Trigonal Ba2Ca3Fe3Al6 from first principles

The starting structure is that of Ba2Ca3Al9 (R3m), with the Al on one of its sites replaced by Fe.

VASP relaxed the atoms and the lattice in PBE, with PBE PAW potentials (Al, Ca_pv, Fe_pv, Ba_sv_GW), a 520 eV cutoff, Gaussian smearing of 0.1 eV and 6×6×6 k-points along the computed cell's own vectors. The spins are collinear and spin–orbit coupling is left out, so no moment has an orbital part. An atom's moment is the part within a sphere round it, so the atoms' moments needn't add up to the cell's. In a test, such moments on V to Ni lay typically 0.2 to 0.4 μB from measured ordered moments. In a test, a search of spin orders like the one below ended with antiparallel spins for three in four known antiferromagnets, and with parallel ones for seven in eight ferromagnets.

Computing times, on virtual CPUs of a shared server
Method | k-points | Work | Runs | Total CPU time
PBE (VASP) | 6×6×6 | 1 cell of 14 atoms, relaxed | 6 | 8.9 h
A total includes any relaxation, mostly from another method's geometry, and further runs for band edges, spin states, other properties or references, whose cells and meshes can differ.

The PBE formation energy is against the pure elements, each relaxed by the same method, and has no fitted corrections. In a test on known compounds, such values lay typically 0.05 eV per atom from measured enthalpies, and over 0.18 in one case of ten. It doesn't show whether the crystal is stable against other compounds.

Net spin moment of the 14-atom cell: PBE gives 5.17 μB
Formation energy: PBE gives −0.056 eV/atom
Volume: PBE gives 23.21 Å³ per atom

In PBE the state given has parallel spins, and no gap or one of under 0.1 eV. Its spins started with sizes of 3 μB on Fe. The crystal was first relaxed from a start with parallel spins, and two other patterns of signs were then tried at that geometry. The first state is the one given. The nearest other had antiparallel spins that cancel, and lay 8 meV per atom of Fe above it. So small a difference leaves the true order open. The relaxation kept the symmetry of the atoms and their starting spins. Any distortions of under 0.02 Å were then averaged out.

The crystal is trigonal (R3m). Its 14-atom cell in POSCAR format:
Ba2Ca3Fe3Al6
1.0
-5.6418 0 0
2.8209 -4.886 0
2.8209 1.6286 11.7891
Al Ca Fe Ba
6 3 3 2
Direct
0.7856 0.8928 0.6784
0.244 0.122 0.366
0.4614 0.2307 0.1847
0.954 0.2307 0.1847
0.954 0.7233 0.1847
0.9805 0.9903 0.9708
0.3619 0.6809 0.0428
0.6278 0.3139 0.9417
0.5574 0.7787 0.3361
0.485 0.7425 0.8146
0.0722 0.7425 0.8146
0.0722 0.3297 0.8146
0.0079 0.504 0.5119
0.4362 0.2181 0.6543

Spin moments in μB, in the same order of atoms:
PBE: −0.06 0.00 0.01 0.01 0.01 −0.04 −0.07 −0.11 0.01 2.01 2.01 2.01 −0.02 −0.06